Relaxed structures: SiGe3

Films of SiGe3 with (11-20) faces were cut to different thicknesses. Hydrogen caps every broken bond. The in-plane lattice was held at the bulk's, and all atoms relaxed.

The (11-20) surface of SiGe3 (P3m1), 4.0 Å film, hydrogen-capped, relaxed in PBE (GPAW):
16
Lattice="6.6049 0 0 0 6.9392 0 0 0 17.5569" pbc="T T F"
H 3.256 2.737 6.514
H 3.35 6.527 6.528
H 6.5 6.477 6.549
H 0.077 2.812 6.577
Ge 3.761 3.483 7.794
Si 6.175 3.496 7.818
Ge 0.402 5.752 7.84
Ge 2.869 5.768 7.81
Si 6.175 0.026 9.739
Ge 0.402 2.283 9.717
Ge 2.869 2.298 9.747
Ge 3.761 0.013 9.763
H 6.5 3.007 11.008
H 3.35 3.057 11.029
H 3.256 6.207 11.043
H 0.077 6.281 10.98
